Relaxed structures: UGa3

In UGa3, every U atom was replaced by Li, Sc, Y or Lu. Each began in the structure of UGa3, and the atoms and the lattice relaxed within its symmetry.

UGa3 (Pm-3m), spin-polarized, relaxed in r2SCAN:
{"group": "Pm-3m", "cell": {"a": 4.256}, "sites": [["Ga", "3c", 0, 0.5, 0.5], ["U", "1a", 0, 0, 0]]}

UGa3 (Pm-3m), spin-polarized, relaxed in HISS:
{"group": "Pm-3m", "cell": {"a": 4.267}, "sites": [["Ga", "3c", 0, 0.5, 0.5], ["U", "1a", 0, 0, 0]]}

LiGa3 (Pm-3m), relaxed in HSE06:
{"group": "Pm-3m", "cell": {"a": 4.025}, "sites": [["Ga", "3c", 0, 0.5, 0.5], ["Li", "1a", 0, 0, 0]]}

LiGa3 (Pm-3m), relaxed in HISS:
{"group": "Pm-3m", "cell": {"a": 4.001}, "sites": [["Ga", "3c", 0, 0.5, 0.5], ["Li", "1a", 0, 0, 0]]}

ScGa3 (Pm-3m), relaxed in HSE06:
{"group": "Pm-3m", "cell": {"a": 4.085}, "sites": [["Ga", "3c", 0, 0.5, 0.5], ["Sc", "1a", 0, 0, 0]]}

ScGa3 (Pm-3m), relaxed in HISS:
{"group": "Pm-3m", "cell": {"a": 4.062}, "sites": [["Ga", "3c", 0, 0.5, 0.5], ["Sc", "1a", 0, 0, 0]]}

YGa3 (Pm-3m), relaxed in HSE06:
{"group": "Pm-3m", "cell": {"a": 4.262}, "sites": [["Ga", "3c", 0, 0.5, 0.5], ["Y", "1a", 0, 0, 0]]}

YGa3 (Pm-3m), relaxed in HISS:
{"group": "Pm-3m", "cell": {"a": 4.248}, "sites": [["Ga", "3c", 0, 0.5, 0.5], ["Y", "1a", 0, 0, 0]]}

LuGa3 (Pm-3m), relaxed in HSE06:
{"group": "Pm-3m", "cell": {"a": 4.2}, "sites": [["Ga", "3c", 0, 0.5, 0.5], ["Lu", "1a", 0, 0, 0]]}

LuGa3 (Pm-3m), relaxed in HISS:
{"group": "Pm-3m", "cell": {"a": 4.178}, "sites": [["Ga", "3c", 0, 0.5, 0.5], ["Lu", "1a", 0, 0, 0]]}

LuGa3 (Pm-3m), held on the lattice of UGa3, relaxed in PBEsol:
{"group": "Pm-3m", "cell": {"a": 4.199}, "sites": [["Ga", "3c", 0, 0.5, 0.5], ["Lu", "1a", 0, 0, 0]]}

LuGa3 (Pm-3m), held on the lattice of UGa3, relaxed in LDA:
{"group": "Pm-3m", "cell": {"a": 4.157}, "sites": [["Ga", "3c", 0, 0.5, 0.5], ["Lu", "1a", 0, 0, 0]]}

LuGa3 (Pm-3m), held on the lattice of UGa3, relaxed in r2SCAN:
{"group": "Pm-3m", "cell": {"a": 4.256}, "sites": [["Ga", "3c", 0, 0.5, 0.5], ["Lu", "1a", 0, 0, 0]]}

LuGa3 (Pm-3m), held on the lattice of UGa3, relaxed in HSE06:
{"group": "Pm-3m", "cell": {"a": 4.266}, "sites": [["Ga", "3c", 0, 0.5, 0.5], ["Lu", "1a", 0, 0, 0]]}

LuGa3 (Pm-3m), held on the lattice of UGa3, relaxed in HISS:
{"group": "Pm-3m", "cell": {"a": 4.266}, "sites": [["Ga", "3c", 0, 0.5, 0.5], ["Lu", "1a", 0, 0, 0]]}
